BaCaPd2Al4 (Amm2)

The starting structure is a calculated one from the Open Quantum Materials Database.

How was it computed?
Our DFT code relaxed the cell in r2SCAN, with our DFT code's soft PAW datasets, plane waves to 500 eV, Gaussian smearing of 0.1 eV. A copy was also relaxed with PBEsol (our DFT code).

Computing times, on virtual CPUs of a shared AMD EPYC server
Method | k-points | One run
r2SCAN (our DFT code) | 5×9×9 | 1.9 min on 1 CPU
PBEsol (our DFT code) | 5×9×9 | 69 s on 1 CPU
MS2 (GPAW) | 5×9×9 | not given
HSE06 (our DFT code) | 4×7×7 | 94 s on 4 CPUs
One run is the wall time to compute the 8-atom cell from scratch, at fixed geometry with those k-points, plus any analysis of its bands, orbitals and charges, which differs between methods.

The resistivity is only the part that phonons cause in a perfect, ordered crystal, by the Boltzmann equation with harmonic phonons and no thermal expansion. In tests, half of 74 compounds measured 1.1 to 2 times r2SCAN's value, or 1.2 to 2.1 times PBEsol's, in part from their defects. A quarter measured more, carbides often several times as much, and a few about a third less than was computed. The mean over directions is the inverse of the mean conductivity, and is near a polycrystal's value.

Where are the atoms?
The crystal is orthorhombic (Amm2). Its primitive cell in JSON:
{"lattice_angstrom": [[7.467, 0.0, 0.0], [0.0, 2.1305, 5.6841], [0.0, -2.1305, 5.6841]], "species": ["Al", "Al", "Al", "Al", "Ca", "Pd", "Pd", "Ba"], "fractional": [[0.1961, 0.7298, 0.7298], [0.8039, 0.7298, 0.7298], [0.318, 0.3653, 0.3653], [0.682, 0.3653, 0.3653], [0.5, 0.0945, 0.0945], [0.0, 0.2733, 0.2733], [0.5, 0.8279, 0.8279], [0.0, 0.0054, 0.0054]]}

What is known of its stability?
At 0 K, r2SCAN finds no imaginary vibration in a supercell of 144 atoms.

What does the calculation predict?
Formation energy (eV/atom): r2SCAN gives −0.635, PBEsol gives −0.601
Volume per atom (Å³): r2SCAN gives 22.61, PBEsol gives 21.70
Resistivity from phonons at 300 K (mean over directions), in μΩ cm: r2SCAN gives 25.1, PBEsol gives 25.0
Bulk modulus (GPa): PBEsol gives 54

It has no band gap in r2SCAN, and the states at the Fermi level are mainly Al p. It has none in HSE06 either.